Relaxed structures: PtSeTe

Films of PtSeTe with (010) faces were cut to different thicknesses. Each has the bulk's composition, and bare surfaces. Indices refer to the conventional cell of the ordered crystal (C2/m). On the hexagonal axes of the simpler crystal in which Se and Te aren't told apart, (010) is of the type {11-20}. The in-plane lattice was held at the bulk's, and all atoms relaxed.

PtSeTe (C2/m), relaxed in PBEsol:
{"group": "C2/m", "cell": {"a": 12.175, "b": 3.898, "c": 6.742, "beta": 122.26}, "sites": [["Pt", "2a", 0, 0, 0], ["Pt", "2d", 0, 0.5, 0.5], ["Se", "4i", 0.1152, 0.5, 0.28], ["Te", "4i", 0.1395, 0, 0.7993]]}

The (010) surface of PtSeTe (C2/m), 4.0 Å film, relaxed in PBEsol:
12
Lattice="10.2994 -0.0213 0 -0.1457 6.7411 0 0 0 14.9886" pbc="T T F"
Te 3.378 1.455 6.436
Te 6.776 5.264 6.436
Pt 5.077 3.36 6.803
Se 8.796 1.462 6.983
Se 1.357 5.258 6.983
Pt -0.073 3.371 7.375
Pt 5.15 -0.011 7.613
Se 6.58 1.877 8.005
Se 3.574 4.843 8.005
Pt 0 0 8.185
Te 1.699 1.905 8.553
Te 8.455 4.815 8.553

The (010) surface of PtSeTe (C2/m), 6.0 Å film, relaxed in PBEsol:
18
Lattice="10.2994 -0.0213 0 -0.1457 6.7411 0 0 0 16.9772" pbc="T T F"
Te 3.728 1.179 6.571
Te 6.426 5.541 6.571
Pt -0.073 3.371 6.746
Se 9.019 1.268 6.755
Se 1.135 5.452 6.755
Pt 5.077 3.36 6.927
Pt 0 0 8.489
Pt 5.15 -0.011 8.489
Te 1.546 2.146 8.489
Se 6.57 2.127 8.489
Se 3.584 4.593 8.489
Te 8.608 4.574 8.489
Pt 5.077 3.36 10.05
Se 9.019 1.268 10.222
Pt -0.073 3.371 10.231
Se 1.135 5.452 10.222
Te 3.728 1.179 10.406
Te 6.426 5.541 10.406

The (010) surface of PtSeTe (C2/m), 8.0 Å film, relaxed in PBEsol:
24
Lattice="10.2994 -0.0213 0 -0.1457 6.7411 0 0 0 18.9658" pbc="T T F"
Te 4.015 1.044 6.547
Se 9.253 1.159 6.476
Se 0.901 5.561 6.476
Te 6.138 5.675 6.547
Pt -0.073 3.371 6.66
Pt 5.077 3.36 7.004
Pt 0 0 8.43
Te 1.464 2.2 8.392
Te 8.689 4.52 8.392
Pt 5.15 -0.011 8.728
Se 6.386 2.158 8.747
Se 3.768 4.562 8.747
Se 8.99 1.181 10.219
Pt -0.073 3.371 10.237
Se 1.163 5.539 10.219
Pt 5.077 3.36 10.536
Te 3.613 1.16 10.574
Te 6.541 5.56 10.574
Pt 0 0 11.962
Pt 5.15 -0.011 12.305
Te 1.061 2.316 12.418
Te 9.092 4.404 12.418
Se 6.123 2.179 12.49
Se 4.031 4.54 12.49

The (010) surface of PtSeTe (C2/m), 9.9 Å film, relaxed in PBEsol:
30
Lattice="10.2994 -0.0213 0 -0.1457 6.7411 0 0 0 20.9544" pbc="T T F"
Te 3.786 1.176 6.592
Te 6.368 5.544 6.592
Se 9.128 1.204 6.764
Se 1.026 5.515 6.764
Pt -0.073 3.371 6.859
Pt 5.077 3.36 7.003
Pt 5.15 -0.011 8.533
Te 1.474 2.182 8.534
Te 8.68 4.538 8.534
Pt 0 0 8.604
Se 6.44 2.133 8.599
Se 3.714 4.587 8.599
Te 3.718 1.119 10.477
Se 9.059 1.166 10.477
Pt -0.073 3.371 10.477
Pt 5.077 3.36 10.477
Se 1.094 5.554 10.477
Te 6.436 5.601 10.477
Pt 0 0 12.35
Pt 5.15 -0.011 12.421
Se 6.44 2.133 12.355
Te 1.474 2.182 12.421
Te 8.68 4.538 12.421
Se 3.714 4.587 12.355
Pt 5.077 3.36 13.952
Pt -0.073 3.371 14.096
Se 9.128 1.204 14.191
Se 1.026 5.515 14.191
Te 3.786 1.176 14.362
Te 6.368 5.544 14.362
